Relaxed structures: Mg2CdHgSe4

In Mg2CdHgSe4, every Se atom was replaced by S or Te. Each began in the structure of Mg2CdHgSe4, and the atoms and the lattice relaxed within its symmetry.

Mg2CdHgSe4 (I-4), relaxed in PBEsol+D3 (SIESTA):
{"group": "I-4", "cell": {"a": 5.955, "c": 12.101}, "sites": [["Cd", "2d", 0, 0.5, 0.75], ["Hg", "2b", 0, 0, 0.5], ["Mg", "2a", 0, 0, 0], ["Mg", "2c", 0, 0.5, 0.25], ["Se", "8g", 0.2381, 0.7523, 0.126]]}

Mg2CdHgTe4 (I-4), relaxed in BEEF-vdW (VASP):
{"group": "I-4", "cell": {"a": 6.61, "c": 13.28}, "sites": [["Cd", "2d", 0, 0.5, 0.75], ["Hg", "2b", 0, 0, 0.5], ["Mg", "2a", 0, 0, 0], ["Mg", "2c", 0, 0.5, 0.25], ["Te", "8g", 0.2394, 0.7519, 0.1258]]}

Mg2CdHgTe4 (I-4), relaxed in HISS+SOC (our DFT code):
{"group": "I-4", "cell": {"a": 6.473, "c": 12.993}, "sites": [["Cd", "2d", 0, 0.5, 0.75], ["Hg", "2b", 0, 0, 0.5], ["Mg", "2a", 0, 0, 0], ["Mg", "2c", 0, 0.5, 0.25], ["Te", "8g", 0.2458, 0.7495, 0.1249]]}

Mg2CdHgTe4 (I-4), relaxed in PBEsol+D3 (SIESTA):
{"group": "I-4", "cell": {"a": 6.413, "c": 12.933}, "sites": [["Cd", "2d", 0, 0.5, 0.75], ["Hg", "2b", 0, 0, 0.5], ["Mg", "2a", 0, 0, 0], ["Mg", "2c", 0, 0.5, 0.25], ["Te", "8g", 0.2457, 0.7509, 0.1254]]}
